Ge3C5 (P-43m)

This crystal was derived from Si (Fd-3m) by replacing 37.5% of the Si by Ge in an ordered pattern, then replacing Si by C.

We optimised the atoms and lattice with plane-wave PBEsol in GPAW, keeping the symmetry. We then ran the hybrid HSEsol (VASP) on the result. For comparison we relaxed it with the machine-learned potential PET-OMat-S.

Computing times, on virtual CPUs of a shared server
Method | k-points | One run
PBEsol (GPAW) | 6×6×6 | 25 s on 2 CPUs
r2SCAN (VASP) | 6×6×6 | not given
HSEsol (VASP) | 3×3×3 | not given
PET-OMat-S | n/a | under 1 s on 1 CPU
One run is the wall time to compute the 8-atom cell from scratch, at fixed geometry with those k-points, plus any analysis of its bands, orbitals and charges, which differs between methods.

The formation energy's elemental references include diamond-cubic C. The hardness isn't simulated, but is estimated as 0.151 times the shear modulus, by Teter's empirical rule. In tests on known covalent crystals, that was typically within 20% of the measured hardness, and at times 50% off. It leaves out the hardening of real samples by alloying, dopants and other defects.

The crystal is cubic (P-43m). Its primitive cell in extended XYZ format, in Å:
8
Lattice="0 4.3381 0 4.3381 0 0 0 0 -4.3381" pbc="T T T"
C 3.123 3.123 -1.215
C 3.123 1.215 -3.123
C 1.215 3.123 -3.123
C 1.215 1.215 -1.215
C 2.169 2.169 -2.169
Ge 2.169 0 0
Ge 0 2.169 0
Ge 0 0 -2.169

Ge has 4 C at 1.97 Å.

At 0 K, PBEsol finds no imaginary vibration at the zone centre. In PBEsol it is unstable against its elements.

Property | PBEsol | HSEsol | PET-OMat-S
Band gap (eV) | 1.14 | 1.98 | n/a
Formation energy (eV/atom) | 0.679 | n/a | 0.655
Volume per atom (Å³) | 10.21 | n/a | 10.35
Bulk modulus (GPa) | 225 | n/a | 201
Vickers hardness estimate (GPa) | 27.2 | n/a | 28.0
Harmonic-mean electron mass (m_e) | 0.344 | n/a | n/a

In PBEsol the gap is indirect; the valence edge is mainly C p; the conduction edge is mainly C s.